Crystal record: BaSrCa3Te5 (Cm)

BaSrCa3Te5 was modelled from BaCa4Te5 (C2/m) by replacing 25% of the Ca by Sr in an ordered pattern.

Method
Our DFT code relaxed the cell in PBEsol, with our DFT code's soft PAW datasets, plane waves to 420 eV, Gaussian smearing of 0.02 eV. That geometry also served for the hybrid HSE06 (VASP). A copy was also relaxed with the machine-learned potential MACE-MPA-0.

Computing times, on virtual CPUs of a shared AMD EPYC server
Method | k-points | One run
PBEsol (our DFT code) | 6×6×6 | 3.3 min on 1 CPU
r2SCAN (our DFT code) | 6×6×6 | 1.7 min on 2 CPUs
HSE06 (VASP) | 3×3×3 | not given
MACE-MPA-0 | n/a | under 1 s on 1 CPU
One run is the wall time to compute the 10-atom cell from scratch, at fixed geometry with those k-points, plus any analysis of its bands, orbitals and charges, which differs between methods.

Spin-orbit coupling is left out of the properties listed below, though the crystal holds Te.

Structure
The crystal is monoclinic, Cm (No. 8), with a = 15.210 Å, b = 4.590 Å, c = 11.256 Å, β = 119.6°. Its sites are Sr 2a (0.7975, 0, 0.2075); Ca 2a (0.2041, 0, 0.7937), 2a (0.5946, 0, 0.4017), 2a (0.4021, 0, 0.6004); Te 2a (0.0027, 0, 0.5068), 2a (0.7944, 0, 0.6858), 2a (0.2003, 0, 0.3185), 2a (0.6077, 0, 0.8846), 2a (0.3950, 0, 0.1044); Ba 2a (0.0016, 0, 0.9964).

Properties
Band gap (eV): PBEsol gives 1.36, HSE06 gives 2.16
Formation energy (eV/atom): PBEsol gives −1.682, MACE-MPA-0 gives −1.702
Volume per atom (Å³): PBEsol gives 34.18, MACE-MPA-0 gives 36.13
Mean static permittivity: PBEsol gives 12.8
Bulk modulus (GPa): MACE-MPA-0 gives 34

In PBEsol the gap is indirect; the valence edge is mainly Te p; the conduction edge is mainly Ca d, Ba d and Sr d.

Stability
At 0 K, PBEsol finds no imaginary vibration at the zone centre. Its PBEsol energy of mixing from BaCa4Te5 and BaSr4Te5 in the C2/m structure is +5 meV/atom.